Relaxed structures: Sr7Ag3

In Sr7Ag3, one Ag atom in 12 was replaced by In or Au. All runs used one cell of 40 atoms, in which the atoms and the lattice relaxed.

Sr7Ag3 (P63mc), relaxed in r2SCAN:
{"group": "P6_3mc", "cell": {"a": 11.308, "c": 7.351}, "sites": [["Ag", "6c", 0.1888, 0.3777, 0.7843], ["Sr", "2b", "1/3", "2/3", 0.9998], ["Sr", "6c", 0.0831, 0.5416, 0.5133], ["Sr", "6c", 0.1247, 0.2495, 0.2007]]}

Sr7Ag3 (P63mc), relaxed in PBEsol:
{"group": "P6_3mc", "cell": {"a": 11.123, "c": 7.149}, "sites": [["Ag", "6c", 0.189, 0.3779, 0.2175], ["Sr", "2b", "1/3", "2/3", 0.9996], ["Sr", "6c", 0.0823, 0.5411, 0.4901], ["Sr", "6c", 0.1248, 0.2496, 0.7943]]}

Sr7Ag3 (P63mc), relaxed in HSE06:
{"group": "P6_3mc", "cell": {"a": 11.426, "c": 7.423}, "sites": [["Ag", "6c", 0.189, 0.3781, 0.2159], ["Sr", "2b", "1/3", "2/3", 0.997], ["Sr", "6c", 0.0829, 0.5414, 0.4895], ["Sr", "6c", 0.1249, 0.2497, 0.7974]]}

In substituting for Ag in Sr7Ag3 (P63mc), 1 in 12, relaxed in r2SCAN:
40
Lattice="11.3688 -0.019 -0.0002 -5.7009 9.8362 0.0002 -0.0003 0.0002 14.6761" pbc="T T T"
Sr 5.714 0.812 0.084
Sr 3.548 4.496 0.098
Sr 7.821 4.463 0.084
Sr -0.011 2.432 1.438
Sr 3.556 8.61 1.438
Sr -3.516 8.575 1.569
Ag 3.206 1.857 2.026
Ag 5.663 6.112 2.026
Ag 8.143 1.844 2.124
Sr 5.647 3.284 3.64
Sr -2.118 5.244 3.731
Sr 0.067 9.029 3.731
Sr 2.087 5.34 3.771
Sr 2.078 1.278 5.095
Sr 5.6 7.379 5.095
Sr 9.202 1.232 5.204
In -2.484 7.979 5.703
Ag -0.02 3.718 5.792
Ag 2.438 7.975 5.792
Sr 5.616 0.774 7.409
Sr 3.557 4.491 7.442
Sr 7.806 4.567 7.409
Sr 0.033 6.526 7.393
Sr -0.003 2.463 8.858
Sr -3.604 8.625 8.873
Sr 3.533 8.588 8.858
Ag 8.137 1.847 9.349
Ag 3.214 1.866 9.473
Ag 5.659 6.1 9.473
Sr 5.706 3.25 10.998
Sr -2.141 5.327 11.11
Sr 2.151 5.303 11.116
Sr -0.016 9.008 11.11
Sr 9.245 1.207 12.431
Sr 2.139 1.212 12.537
Sr 5.688 7.358 12.537
Ag -0.004 3.695 13.055
Ag -2.466 7.969 13.118
Ag 2.466 7.973 13.055
Sr 0.016 6.535 14.644

In substituting for Ag in Sr7Ag3 (P63mc), 1 in 12, relaxed in PBEsol:
40
Lattice="11.1782 -0.0089 0.0007 -5.5968 9.6761 -0.0007 0.0009 -0.0005 14.2765" pbc="T T T"
Sr 5.626 0.795 0.052
Sr 3.493 4.428 0.081
Sr 7.705 4.397 0.052
Sr -0.004 2.394 1.431
Sr 3.506 8.474 1.431
Sr -3.447 8.435 1.551
Ag 3.164 1.818 1.958
Ag 5.589 6.018 1.958
Ag 8.008 1.821 2.056
Sr 5.553 3.239 3.545
Sr -2.097 5.145 3.594
Sr 2.046 5.264 3.649
Sr 0.077 8.911 3.594
Sr 2.045 1.277 4.997
Sr 5.498 7.258 4.997
Sr 9.055 1.217 5.099
In -2.44 7.853 5.526
Ag -0.031 3.671 5.627
Ag 2.387 7.858 5.627
Sr 5.535 0.769 7.186
Sr 3.496 4.427 7.218
Sr 7.683 4.489 7.186
Sr 0.037 6.423 7.208
Sr 0.003 2.423 8.655
Sr -3.532 8.484 8.681
Sr 3.485 8.453 8.655
Ag 8.005 1.823 9.086
Ag 3.168 1.837 9.201
Ag 5.575 6.005 9.201
Sr 5.613 3.204 10.707
Sr -2.109 5.236 10.777
Sr 2.131 5.215 10.793
Sr -0.007 8.876 10.777
Sr 9.093 1.195 12.13
Sr 2.108 1.198 12.237
Sr 5.598 7.243 12.237
Ag -0.006 3.638 12.683
Ag -2.417 7.84 12.731
Ag 2.428 7.853 12.683
Sr 0.024 6.431 14.24

In substituting for Ag in Sr7Ag3 (P63mc), 1 in 12, relaxed in HSE06:
40
Lattice="11.4961 -0.0205 -0.0048 -5.7658 9.9457 0.0048 -0.0062 0.0036 14.7774" pbc="T T T"
Sr 5.774 0.815 0.066
Sr 3.589 4.545 0.072
Sr 7.911 4.517 0.066
Sr -0.011 2.466 1.47
Sr 3.589 8.701 1.47
Sr -3.559 8.672 1.605
Ag 3.244 1.88 2.042
Ag 5.724 6.176 2.042
Ag 8.235 1.862 2.124
Sr 5.721 3.314 3.69
Sr -2.136 5.317 3.75
Sr 0.058 9.116 3.75
Sr 2.124 5.391 3.77
Sr 9.303 1.246 5.248
Sr 2.111 1.282 5.158
Sr 5.676 7.456 5.158
In -2.513 8.068 5.741
Ag -0.011 3.76 5.825
Ag 2.468 8.055 5.825
Sr 5.677 0.786 7.438
Sr 7.888 4.615 7.438
Sr 3.583 4.548 7.466
Sr 0.018 6.607 7.452
Sr -0.013 2.496 8.938
Sr -3.644 8.72 8.932
Sr 3.562 8.688 8.938
Ag 8.217 1.873 9.412
Ag 3.245 1.888 9.524
Ag 5.717 6.171 9.524
Sr 5.76 3.291 11.098
Sr -2.176 5.392 11.166
Sr 2.164 5.368 11.167
Sr -0.028 9.113 11.166
Sr 9.335 1.227 12.541
Sr 2.156 1.229 12.635
Sr 5.744 7.443 12.635
Ag -0.009 3.743 13.141
Ag 2.484 8.062 13.141
Ag -2.5 8.06 13.214
Sr 0.011 6.61 14.771

Au substituting for Ag in Sr7Ag3 (P63mc), 1 in 12, relaxed in r2SCAN:
40
Lattice="11.2816 0.0097 0.0032 -5.6324 9.7749 -0.0032 0.004 -0.0023 14.687" pbc="T T T"
Sr -0.001 6.523 0.004
Sr 5.628 0.813 0.111
Sr 3.524 4.489 0.091
Sr 7.759 4.504 0.111
Sr -3.552 8.574 1.44
Sr -0.001 2.457 1.495
Sr 3.521 8.558 1.495
Ag 3.194 1.853 2.108
Ag 8.091 1.852 2.065
Ag 5.641 6.092 2.108
Sr 5.658 3.257 3.675
Sr 2.137 5.29 3.767
Sr -2.126 5.361 3.803
Sr -0.057 8.945 3.803
Sr 9.176 1.226 5.125
Sr 2.135 1.168 5.168
Sr 5.706 7.352 5.168
Ag 0.011 3.684 5.743
Ag 2.464 7.933 5.743
Au -2.429 7.925 5.778
Sr -0.021 6.535 7.309
Sr 5.661 0.815 7.443
Sr 3.527 4.487 7.432
Sr 7.774 4.475 7.443
Sr 0.005 2.432 8.806
Sr -3.492 8.539 8.752
Sr 3.546 8.564 8.806
Ag 3.205 1.84 9.416
Ag 5.658 6.089 9.416
Ag 8.094 1.85 9.452
Sr 5.642 3.266 11.015
Sr -2.112 5.289 11.113
Sr 2.116 5.302 11.104
Sr 0.013 8.969 11.113
Sr 2.111 1.219 12.47
Sr 9.17 1.229 12.519
Sr 5.649 7.347 12.47
Ag 0.011 3.695 13.113
Ag -2.435 7.929 13.101
Ag 2.455 7.927 13.113

Au substituting for Ag in Sr7Ag3 (P63mc), 1 in 12, relaxed in PBEsol:
40
Lattice="11.1015 0.0074 0.0027 -5.5443 9.6179 -0.0027 0.0034 -0.002 14.2876" pbc="T T T"
Sr 0 6.417 0.008
Sr 5.54 0.791 0.082
Sr 3.461 4.419 0.066
Sr 7.642 4.432 0.082
Sr -3.491 8.433 1.441
Sr -0.002 2.417 1.489
Sr 3.463 8.418 1.489
Ag 3.145 1.825 2.034
Ag 7.959 1.822 1.998
Ag 5.549 5.989 2.034
Sr 5.566 3.203 3.577
Sr 2.106 5.201 3.639
Sr -2.098 5.266 3.672
Sr -0.053 8.809 3.672
Sr 9.026 1.205 5.024
Sr 2.1 1.154 5.06
Sr 5.607 7.23 5.06
Ag 0.011 3.627 5.573
Au -2.392 7.798 5.607
Ag 2.422 7.803 5.573
Sr -0.019 6.428 7.114
Sr 5.567 0.793 7.217
Sr 3.463 4.417 7.206
Sr 7.654 4.408 7.217
Sr 0.004 2.395 8.603
Sr -3.44 8.403 8.554
Sr 3.485 8.424 8.603
Ag 3.154 1.814 9.151
Ag 7.961 1.82 9.181
Ag 5.563 5.987 9.151
Sr 5.552 3.212 10.721
Sr -2.085 5.201 10.786
Sr 2.089 5.211 10.778
Sr 0.011 8.831 10.786
Sr 2.079 1.199 12.17
Sr 9.023 1.208 12.211
Sr 5.558 7.226 12.17
Ag 0.01 3.637 12.742
Ag -2.395 7.8 12.734
Ag 2.412 7.798 12.742

Au substituting for Ag in Sr7Ag3 (P63mc), 1 in 12, relaxed in HSE06:
40
Lattice="11.3997 0.01 0.003 -5.6912 9.8774 -0.003 0.0038 -0.0022 14.8276" pbc="T T T"
Sr 0 6.591 0.032
Sr 5.69 0.817 0.091
Sr 3.559 4.537 0.072
Sr 7.846 4.551 0.091
Sr -0.002 2.484 1.528
Sr 3.556 8.647 1.528
Sr -3.585 8.661 1.469
Ag 3.231 1.873 2.125
Ag 8.172 1.873 2.087
Ag 5.702 6.152 2.125
Sr 5.716 3.291 3.738
Sr 2.16 5.345 3.78
Sr -2.152 5.421 3.823
Sr -0.063 9.04 3.823
Sr 2.162 1.175 5.233
Sr 9.268 1.241 5.194
Sr 5.772 7.427 5.233
Ag 0.015 3.724 5.792
Au -2.454 8.009 5.828
Ag 2.491 8.012 5.792
Sr -0.028 6.608 7.394
Sr 5.717 0.824 7.494
Sr 3.558 4.537 7.48
Sr 7.854 4.524 7.494
Sr -3.525 8.627 8.84
Sr 0.004 2.462 8.903
Sr 3.578 8.653 8.903
Ag 3.239 1.863 9.506
Ag 8.176 1.871 9.539
Ag 5.714 6.151 9.506
Sr 5.702 3.299 11.147
Sr -2.136 5.345 11.197
Sr 2.141 5.355 11.188
Sr 0.012 9.065 11.197
Sr 2.137 1.232 12.608
Sr 5.71 7.421 12.608
Sr 9.265 1.243 12.65
Ag 0.01 3.737 13.238
Ag -2.456 8.009 13.227
Ag 2.478 8.01 13.238
